V3Al4 (Immm)

V3Al4 was modelled from V3B4 (Immm) by replacing B by Al.

How was it computed?
Our DFT code relaxed the cell in r2SCAN, with our DFT code's soft PAW datasets, plane waves to 500 eV, Gaussian smearing of 0.1 eV. A copy was also relaxed with the hybrid HSE06 (our DFT code), PBEsol (our DFT code) and the machine-learned potential PET-OMAD-S.

Computing times, on virtual CPUs of a shared AMD EPYC server
Method | k-points | One run
r2SCAN (our DFT code) | 10×10×10 | 67 s on 1 CPU
r2SCAN (VASP) | 10×10×10 | not given
PBEsol (our DFT code) | 10×10×10 | 48 s on 1 CPU
MS-PBEl (VASP) | 10×10×10 | not given
r2SCAN+D3(BJ)-ATM (our DFT code) | 10×10×10 | 42 s on 1 CPU
HSE06 (our DFT code) | 8×8×8 | 43 s on 6 CPUs
PET-OMAD-S | n/a | under 1 s on 1 CPU
PBEsol+DMFT (w2dynamics) | 14×14×14 | not given
One run is the wall time to compute the 7-atom cell from scratch, at fixed geometry with those k-points, plus any analysis of its bands, orbitals and charges, which differs between methods. DMFT's k-points and times are for primitive cells, which can have fewer atoms, and one run covers its bands and all the iterations of its loop.

The cell's proportions changed by 62% as it relaxed. A machine-learned potential finds that this structure, once disturbed, distorts and gains at least 66 meV per atom. HSE06 tends to make a metal's bands too wide and its moments too large, so a GGA is often nearer to measurement. The density of states is a broadened average over interpolated bands, and can be 20% or more from the value at the Fermi level itself.

Where are the atoms?
The crystal is orthorhombic (Immm). Its primitive cell in extended XYZ format, in Å:
7
Lattice="-4.2594 0 0 0 2.6553 0 2.1297 -1.3276 -8.8632" pbc="T T T"
Al -2.13 1.328 -1.24
Al 0 0 -7.624
Al 0 1.328 -2.591
Al -2.13 0 -6.272
V 0 0 0
V 0 1.328 -5.151
V -2.13 0 -3.712

What does the calculation predict?
Method | Formation energy (eV/atom) | Volume per atom (Å³) | Density of states at E_F (states/eV per atom) | Highest phonon at Γ (cm⁻¹)
r2SCAN | −0.158 | 14.32 | 0.74 | 430
HSE06 | −0.165 | 14.21 | 0.40 | 423
PBEsol | −0.104 | 14.20 | 0.81 | 430
PET-OMAD-S | −0.094 | 14.25 | n/a | 447

It has no band gap in r2SCAN, and the states at the Fermi level are mainly V d. It has none in HSE06 either. Dynamical mean-field theory (PBEsol+DMFT in w2dynamics; U = 4.9 eV and J = 0.64 eV on V d) describes the paramagnet at 600 K. Such results depend on U and J. The paramagnet is a Fermi liquid. It has a mass enhancement of 1.5 and no large unscreened d moment.

What is known of its stability?
At 0 K, r2SCAN finds it unstable, with imaginary vibration at the zone centre (down to 116i cm⁻¹).